Relaxed structures: Sc2Mn3Ge

Films of Sc2Mn3Ge with (10-10) faces were cut to different thicknesses. Each has the bulk's composition, and bare surfaces. Indices refer to the conventional cell of the ordered crystal (P63/mmc). The in-plane lattice was held at the bulk's, and all atoms relaxed.

The (10-10) surface of Sc2Mn3Ge (P63/mmc), 4.2 Å film, spin-polarized, relaxed in PBEsol:
12
Lattice="4.893 0 0 0 8.0935 0 0 0 16.0295" pbc="T T F"
Mn 2.446 2.023 6.296
Sc 0 0.238 6.512
Sc 0 3.808 6.512
Mn 1.044 6.07 7.828
Mn 3.849 6.07 7.828
Ge 2.446 0 8.015
Ge 2.446 4.047 8.015
Mn 1.044 2.023 8.202
Mn 3.849 2.023 8.202
Sc 0 4.285 9.517
Sc 0 7.855 9.517
Mn 2.446 6.07 9.733

The (10-10) surface of Sc2Mn3Ge (P63/mmc), 8.5 Å film, spin-polarized, relaxed in PBEsol:
24
Lattice="4.893 0 0 0 8.0935 0 0 0 20.2671" pbc="T T F"
Sc 0 0.37 6.533
Mn 2.446 2.023 6.542
Sc 0 3.677 6.533
Mn 1.006 6.07 7.5
Mn 3.887 6.07 7.5
Ge 2.446 4.07 7.967
Ge 2.446 8.07 7.967
Mn 1.095 2.023 8.658
Mn 3.798 2.023 8.658
Sc 0 4.575 9.477
Mn 2.446 6.07 9.55
Sc 0 7.565 9.477
Mn 0 2.023 10.717
Sc 2.446 0.528 10.79
Sc 2.446 3.519 10.79
Mn 1.352 6.07 11.609
Mn 3.541 6.07 11.609
Ge 0 0.024 12.3
Ge 0 4.023 12.3
Mn 1.44 2.023 12.767
Mn 3.453 2.023 12.767
Sc 2.446 4.417 13.734
Mn 0 6.07 13.725
Sc 2.446 7.723 13.734

The (10-10) surface of Sc2Mn3Ge (P63/mmc), 12.7 Å film, spin-polarized, relaxed in PBEsol:
36
Lattice="4.893 0 0 0 8.0935 0 0 0 24.5048" pbc="T T F"
Sc 0 0.382 6.527
Mn 2.446 2.023 6.549
Sc 0 3.664 6.527
Mn 1.008 6.07 7.478
Mn 3.885 6.07 7.478
Ge 2.446 4.067 7.972
Ge 2.446 8.073 7.972
Mn 1.113 2.023 8.685
Mn 3.78 2.023 8.685
Sc 0 4.569 9.453
Mn 2.446 6.07 9.517
Sc 0 7.571 9.453
Mn 0 2.023 10.718
Sc 2.446 0.552 10.818
Sc 2.446 3.495 10.818
Mn 1.341 6.07 11.533
Mn 3.552 6.07 11.533
Ge 0 0 12.252
Ge 0 4.047 12.252
Mn 1.341 2.023 12.972
Mn 3.552 2.023 12.972
Sc 2.446 4.599 13.687
Sc 2.446 7.542 13.687
Mn 0 6.07 13.787
Mn 2.446 2.023 14.988
Sc 0 0.522 15.052
Sc 0 3.524 15.052
Mn 1.113 6.07 15.82
Mn 3.78 6.07 15.82
Ge 2.446 0.021 16.533
Ge 2.446 4.026 16.533
Mn 1.008 2.023 17.026
Mn 3.885 2.023 17.026
Sc 0 4.429 17.978
Mn 2.446 6.07 17.955
Sc 0 7.711 17.978
